Relaxed structures: BiVSe4

In BiVSe4, every Bi atom was replaced by As, Y, Sb or La. Each began in the structure of BiVSe4, and the atoms and the lattice relaxed within its symmetry.

YVSe4 (P-6m2), held on the lattice of BiVSe4, spin-polarized, relaxed in PBE+D3(BJ) (GPAW):
{"group": "P-6m2", "cell": {"a": 3.515, "c": 12.925}, "sites": [["Se", "2h", "1/3", "2/3", 0.3808], ["Se", "2i", "2/3", "1/3", 0.1501], ["V", "1f", "2/3", "1/3", 0.5], ["Y", "1c", "1/3", "2/3", 0]]}
